Relaxed structures: H2HgNCl

In H2HgNCl, a fraction x of the Cl atoms was replaced by Br. Every composition used one cell of 10 atoms with 2 of these sites, and the atoms and the lattice relaxed.

H2HgNCl (Pmma), relaxed in HSE06+D3 (VASP):
{"group": "Pmma", "cell": {"a": 6.79, "b": 4.385, "c": 5.079}, "sites": [["Cl", "2f", 0.25, 0.5, 0.7198], ["H", "4k", 0.25, 0.186, 0.3603], ["Hg", "2a", 0, 0, 0], ["N", "2e", 0.25, 0, 0.2386]]}

H2HgNCl (Pmma), relaxed in rev-vdW-DF2 (Quantum ESPRESSO):
{"group": "Pmma", "cell": {"a": 6.825, "b": 4.4, "c": 5.079}, "sites": [["Cl", "2f", 0.25, 0.5, 0.7139], ["H", "4k", 0.25, 0.1894, 0.362], ["Hg", "2a", 0, 0, 0], ["N", "2e", 0.25, 0, 0.2377]]}

H2HgNCl (Pmma), relaxed in r2SCAN+D3(BJ) (VASP):
{"group": "Pmma", "cell": {"a": 6.774, "b": 4.362, "c": 5.079}, "sites": [["Cl", "2f", 0.25, 0.5, 0.7224], ["H", "4k", 0.25, 0.1878, 0.3631], ["Hg", "2a", 0, 0, 0], ["N", "2e", 0.25, 0, 0.2415]]}

H2HgNCl (Pmma), relaxed in LDA (SIESTA):
{"group": "Pmma", "cell": {"a": 6.616, "b": 4.225, "c": 4.935}, "sites": [["Cl", "2f", 0.25, 0.5, 0.7276], ["H", "4k", 0.25, 0.1993, 0.3807], ["Hg", "2a", 0, 0, 0], ["N", "2e", 0.25, 0, 0.2504]]}

H4Hg2N2BrCl (Pmm2), relaxed in LDA (SIESTA):
{"group": "Pmm2", "cell": {"a": 4.317, "b": 6.644, "c": 5.042}, "sites": [["Br", "1c", 0.5, 0, 0.2733], ["Cl", "1d", 0.5, 0.5, 0.7253], ["H", "2e", 0.1948, 0, 0.6289], ["H", "2f", 0.1955, 0.5, 0.3732], ["Hg", "2g", 0, 0.2524, 0.9974], ["N", "1a", 0, 0, 0.7563], ["N", "1b", 0, 0.5, 0.2462]]}

H2HgNBr (Pmma), relaxed in rev-vdW-DF2 (Quantum ESPRESSO):
{"group": "Pmma", "cell": {"a": 6.886, "b": 4.543, "c": 5.337}, "sites": [["Br", "2f", 0.25, 0.5, 0.7115], ["H", "4k", 0.25, 0.1831, 0.3439], ["Hg", "2a", 0, 0, 0], ["N", "2e", 0.25, 0, 0.2256]]}

H2HgNBr (Pmma), relaxed in r2SCAN+D3(BJ) (VASP):
{"group": "Pmma", "cell": {"a": 6.838, "b": 4.504, "c": 5.349}, "sites": [["Br", "2f", 0.25, 0.5, 0.7175], ["H", "4k", 0.25, 0.1816, 0.3436], ["Hg", "2a", 0, 0, 0], ["N", "2e", 0.25, 0, 0.2281]]}

H2HgNBr (Pmma), relaxed in LDA (SIESTA):
{"group": "Pmma", "cell": {"a": 6.679, "b": 4.392, "c": 5.141}, "sites": [["Br", "2f", 0.25, 0.5, 0.7235], ["H", "4k", 0.25, 0.1918, 0.364], ["Hg", "2a", 0, 0, 0], ["N", "2e", 0.25, 0, 0.2394]]}
